Ta2NbN3 (P63/mmc)

The starting structure is that of TaN (P6_3/mmc), with 1/3 of the Ta replaced by Nb in one ordered arrangement.

GPAW relaxed the cell in PBEsol, with GPAW's PBE PAW data sets, plane waves to 850 eV, Gaussian smearing of 0.1 eV. A copy was also relaxed with the machine-learned potential PET-OMat-S.

Computing times, on virtual CPUs of a shared server
Method | k-points | One run
PBEsol (GPAW) | 12×12×2 | 2.2 min on 6 CPUs
r2SCAN (VASP) | 12×12×2 | not given
PET-OMat-S | n/a | under 1 s on 1 CPU
One run is the wall time to compute the 12-atom cell from scratch, at fixed geometry with those k-points, plus any analysis of its bands, orbitals and charges, which differs between methods.

The density of states is a broadened average over interpolated bands, and can be 20% or more from the value at the Fermi level itself. The k-mesh alone can make changes of about 3% in the density of states, so its trend here is hardly resolved.

data_Ta2NbN3
_symmetry_space_group_name_H-M 'P63/mmc'
_symmetry_Int_Tables_number 194
_cell_length_a 2.896
_cell_length_b 2.896
_cell_length_c 17.521
_cell_angle_alpha 90
_cell_angle_beta 90
_cell_angle_gamma 120
loop_
_atom_site_label
_atom_site_fract_x
_atom_site_fract_y
_atom_site_fract_z
N1 0.6667 0.3333 0.25
N2 0.3333 0.6667 0.0841
Nb1 0 0 0
Ta1 0 0 0.1663

Property | Method and value
Formation energy (eV/atom) | PBEsol gives −1.157, PET-OMat-S gives −0.956
Volume per atom (Å³) | PBEsol gives 10.60, PET-OMat-S gives 10.99
Bulk modulus (GPa) | PET-OMat-S gives 317
Density of states within 0.4 eV of E_F (states/eV per atom) | PBEsol gives 0.27

It has no band gap in PBEsol, and the states at the Fermi level are mainly Ta d and Nb d.

At 0 K, PET-OMat-S finds no imaginary vibration in a supercell of 48 atoms.